Relaxed structures: BeZn4Se5

In BeZn4Se5, every Se atom was replaced by S or Te. Each began in the structure of BeZn4Se5, and the atoms and the lattice relaxed within its symmetry.

BeZn4Se5 (I-4m2), relaxed in r2SCAN (our DFT code):
{"group": "I-4m2", "cell": {"a": 3.926, "c": 27.993}, "sites": [["Be", "2b", 0, 0, 0.5], ["Se", "2c", 0, 0.5, 0.25], ["Se", "4f", 0, 0.5, 0.0427], ["Se", "4f", 0, 0.5, 0.6465], ["Zn", "4e", 0, 0, 0.0948], ["Zn", "4e", 0, 0, 0.3018]]}

BeZn4Se5 (I-4m2), relaxed in PBEsol (our DFT code):
{"group": "I-4m2", "cell": {"a": 3.905, "c": 27.812}, "sites": [["Be", "2b", 0, 0, 0.5], ["Se", "2c", 0, 0.5, 0.25], ["Se", "4f", 0, 0.5, 0.0424], ["Se", "4f", 0, 0.5, 0.6464], ["Zn", "4e", 0, 0, 0.0946], ["Zn", "4e", 0, 0, 0.3018]]}

BeZn4Se5 (I-4m2), relaxed in SOGGA (VASP):
{"group": "I-4m2", "cell": {"a": 3.894, "c": 27.744}, "sites": [["Be", "2b", 0, 0, 0.5], ["Se", "2c", 0, 0.5, 0.25], ["Se", "4f", 0, 0.5, 0.0424], ["Se", "4f", 0, 0.5, 0.6464], ["Zn", "4e", 0, 0, 0.0946], ["Zn", "4e", 0, 0, 0.3018]]}

BeZn4S5 (I-4m2), relaxed in r2SCAN (our DFT code):
{"group": "I-4m2", "cell": {"a": 3.727, "c": 26.623}, "sites": [["Be", "2b", 0, 0, 0.5], ["S", "2c", 0, 0.5, 0.25], ["S", "4f", 0, 0.5, 0.042], ["S", "4f", 0, 0.5, 0.6462], ["Zn", "4e", 0, 0, 0.0943], ["Zn", "4e", 0, 0, 0.3019]]}

BeZn4S5 (I-4m2), relaxed in SOGGA (VASP):
{"group": "I-4m2", "cell": {"a": 3.694, "c": 26.368}, "sites": [["Be", "2b", 0, 0, 0.5], ["S", "2c", 0, 0.5, 0.25], ["S", "4f", 0, 0.5, 0.0418], ["S", "4f", 0, 0.5, 0.646], ["Zn", "4e", 0, 0, 0.0941], ["Zn", "4e", 0, 0, 0.302]]}

BeZn4Te5 (I-4m2), relaxed in r2SCAN (our DFT code):
{"group": "I-4m2", "cell": {"a": 4.254, "c": 30.219}, "sites": [["Be", "2b", 0, 0, 0.5], ["Te", "2c", 0, 0.5, 0.25], ["Te", "4f", 0, 0.5, 0.044], ["Te", "4f", 0, 0.5, 0.6471], ["Zn", "4e", 0, 0, 0.0958], ["Zn", "4e", 0, 0, 0.3014]]}

BeZn4Te5 (I-4m2), relaxed in PBEsol (our DFT code):
{"group": "I-4m2", "cell": {"a": 4.221, "c": 29.958}, "sites": [["Be", "2b", 0, 0, 0.5], ["Te", "2c", 0, 0.5, 0.25], ["Te", "4f", 0, 0.5, 0.0437], ["Te", "4f", 0, 0.5, 0.647], ["Zn", "4e", 0, 0, 0.0956], ["Zn", "4e", 0, 0, 0.3015]]}

BeZn4Te5 (I-4m2), relaxed in SOGGA (VASP):
{"group": "I-4m2", "cell": {"a": 4.207, "c": 29.851}, "sites": [["Be", "2b", 0, 0, 0.5], ["Te", "2c", 0, 0.5, 0.25], ["Te", "4f", 0, 0.5, 0.0437], ["Te", "4f", 0, 0.5, 0.647], ["Zn", "4e", 0, 0, 0.0956], ["Zn", "4e", 0, 0, 0.3015]]}

BeZn4S5 (I-4m2), held on the lattice of BeZn4Se5, relaxed in r2SCAN (our DFT code):
{"group": "I-4m2", "cell": {"a": 3.926, "c": 27.993}, "sites": [["Be", "2b", 0, 0, 0.5], ["S", "2c", 0, 0.5, 0.25], ["S", "4f", 0, 0.5, 0.0428], ["S", "4f", 0, 0.5, 0.6465], ["Zn", "4e", 0, 0, 0.0948], ["Zn", "4e", 0, 0, 0.3017]]}

BeZn4S5 (I-4m2), held on the lattice of BeZn4Se5, relaxed in PBEsol (our DFT code):
{"group": "I-4m2", "cell": {"a": 3.905, "c": 27.812}, "sites": [["Be", "2b", 0, 0, 0.5], ["S", "2c", 0, 0.5, 0.25], ["S", "4f", 0, 0.5, 0.0426], ["S", "4f", 0, 0.5, 0.6465], ["Zn", "4e", 0, 0, 0.0947], ["Zn", "4e", 0, 0, 0.3018]]}

BeZn4S5 (I-4m2), held on the lattice of BeZn4Se5, relaxed in SOGGA (VASP):
{"group": "I-4m2", "cell": {"a": 3.894, "c": 27.745}, "sites": [["Be", "2b", 0, 0, 0.5], ["S", "2c", 0, 0.5, 0.25], ["S", "4f", 0, 0.5, 0.0426], ["S", "4f", 0, 0.5, 0.6465], ["Zn", "4e", 0, 0, 0.0947], ["Zn", "4e", 0, 0, 0.3018]]}
